Relaxed structures: Zr4CoPd

Films of Zr4CoPd were cut with (110) or (101) faces. Each has the bulk's composition, and bare surfaces. The in-plane lattice was held at the bulk's, and all atoms relaxed.

The (110) surface of Zr4CoPd (P4/mcc), 9.1 Å film, relaxed in r2SCAN:
24
Lattice="5.4708 0 0 0 9.1812 0 0 0 21.8999" pbc="T T F"
Zr 0 3.602 6.773
Zr 2.735 5.58 6.773
Zr 2.735 2.451 8.071
Zr 0 6.73 8.071
Pd 1.368 0 8.426
Pd 4.103 0 8.426
Co 1.368 4.591 8.498
Co 4.103 4.591 8.498
Zr 0 2.207 9.517
Zr 2.735 6.974 9.517
Zr 2.735 3.793 10.923
Zr 0 5.388 10.923
Zr 2.735 0.798 10.977
Zr 0 8.383 10.977
Zr 0 2.384 12.383
Zr 2.735 6.797 12.383
Co 1.368 0 13.402
Co 4.103 0 13.402
Pd 1.368 4.591 13.474
Pd 4.103 4.591 13.474
Zr 2.735 2.139 13.829
Zr 0 7.042 13.829
Zr 0 0.989 15.127
Zr 2.735 8.192 15.127

The (110) surface of Zr4CoPd (P4/mcc), 9.1 Å film, relaxed in PBEsol:
24
Lattice="5.3749 0 0 0 9.1084 0 0 0 21.8999" pbc="T T F"
Zr 0 3.559 6.828
Zr 2.687 5.549 6.828
Zr 2.687 2.416 8.086
Zr 0 6.693 8.086
Pd 1.344 0 8.435
Pd 4.031 0 8.435
Co 1.344 4.554 8.56
Co 4.031 4.554 8.56
Zr 0 2.188 9.536
Zr 2.687 6.921 9.536
Zr 2.687 3.759 10.934
Zr 0 5.349 10.934
Zr 2.687 0.795 10.966
Zr 0 8.314 10.966
Zr 0 2.366 12.364
Zr 2.687 6.742 12.364
Co 1.344 0 13.34
Co 4.031 0 13.34
Pd 1.344 4.554 13.464
Pd 4.031 4.554 13.464
Zr 2.687 2.139 13.814
Zr 0 6.97 13.814
Zr 0 0.995 15.072
Zr 2.687 8.114 15.072

The (110) surface of Zr4CoPd (P4/mcc), 9.1 Å film, relaxed in r2SCAN+rVV10:
24
Lattice="5.4477 0 0 0 9.1527 0 0 0 21.8999" pbc="T T F"
Zr 0 3.584 6.778
Zr 2.724 5.569 6.778
Zr 2.724 2.438 8.073
Zr 0 6.715 8.073
Pd 1.362 0 8.428
Pd 4.086 0 8.428
Co 1.362 4.576 8.508
Co 4.086 4.576 8.508
Zr 0 2.201 9.522
Zr 2.724 6.952 9.522
Zr 2.724 3.782 10.922
Zr 0 5.371 10.922
Zr 2.724 0.794 10.978
Zr 0 8.358 10.978
Zr 0 2.375 12.378
Zr 2.724 6.778 12.378
Co 1.362 0 13.392
Co 4.086 0 13.392
Pd 1.362 4.576 13.472
Pd 4.086 4.576 13.472
Zr 2.724 2.138 13.827
Zr 0 7.014 13.827
Zr 0 0.993 15.122
Zr 2.724 8.16 15.122

The (101) surface of Zr4CoPd (P4/mcc), 8.3 Å film, relaxed in r2SCAN:
24
Lattice="6.4921 0 0 0 8.4898 0 0 0 19.9962" pbc="T T F"
Zr 4.602 0.921 6.536
Zr 0.971 5.363 6.641
Pd 3.26 3.524 6.828
Co 6.436 7.726 7.031
Zr 1.059 1.656 7.254
Zr 4.429 6.096 7.307
Zr 5.53 3.373 8.586
Zr 2.133 7.48 8.659
Pd 3.278 1.559 8.837
Co 6.482 5.793 8.868
Zr 2.093 4.208 9.283
Zr 5.492 8.365 9.28
Zr 1 1.643 10.716
Zr 4.399 5.8 10.713
Co 0.01 4.215 11.128
Pd 3.214 8.448 11.159
Zr 4.359 2.528 11.337
Zr 0.962 6.634 11.41
Zr 2.063 3.911 12.689
Zr 5.433 8.351 12.742
Co 0.056 2.281 12.966
Pd 3.232 6.484 13.169
Zr 5.521 4.645 13.356
Zr 1.891 0.597 13.46

The (101) surface of Zr4CoPd (P4/mcc), 8.3 Å film, relaxed in PBEsol:
24
Lattice="6.4406 0 0 0 8.3888 0 0 0 19.9962" pbc="T T F"
Zr 4.431 0.79 6.59
Zr 0.933 5.22 6.681
Pd 3.202 3.401 6.853
Co 6.342 7.57 7.041
Zr 0.971 1.602 7.295
Zr 4.343 5.937 7.37
Zr 5.461 3.284 8.632
Zr 2.129 7.384 8.628
Pd 3.222 1.548 8.884
Co 6.429 5.703 8.892
Zr 2.091 4.166 9.302
Zr 5.454 8.269 9.29
Zr 0.987 1.62 10.706
Zr 4.35 5.722 10.695
Co 0.012 4.186 11.104
Pd 3.219 8.34 11.112
Zr 4.311 2.504 11.368
Zr 0.979 6.604 11.364
Zr 2.098 3.952 12.626
Zr 5.469 8.287 12.701
Co 0.099 2.318 12.955
Pd 3.239 6.487 13.143
Zr 5.508 4.668 13.315
Zr 2.009 0.71 13.406

The (101) surface of Zr4CoPd (P4/mcc), 8.3 Å film, relaxed in r2SCAN+rVV10:
24
Lattice="6.4719 0 0 0 8.4595 0 0 0 19.9962" pbc="T T F"
Zr 4.539 0.884 6.541
Zr 0.959 5.317 6.64
Pd 3.241 3.488 6.835
Co 6.403 7.682 7.026
Zr 1.03 1.642 7.258
Zr 4.403 6.05 7.319
Zr 5.504 3.344 8.603
Zr 2.128 7.451 8.643
Pd 3.255 1.557 8.853
Co 6.461 5.766 8.871
Zr 2.088 4.194 9.289
Zr 5.476 8.339 9.279
Zr 0.996 1.633 10.717
Zr 4.384 5.778 10.707
Co 0.011 4.206 11.125
Pd 3.217 8.415 11.143
Zr 4.344 2.521 11.353
Zr 0.968 6.628 11.393
Zr 2.069 3.922 12.677
Zr 5.442 8.33 12.738
Co 0.069 2.29 12.97
Pd 3.231 6.484 13.161
Zr 5.513 4.654 13.356
Zr 1.933 0.629 13.455
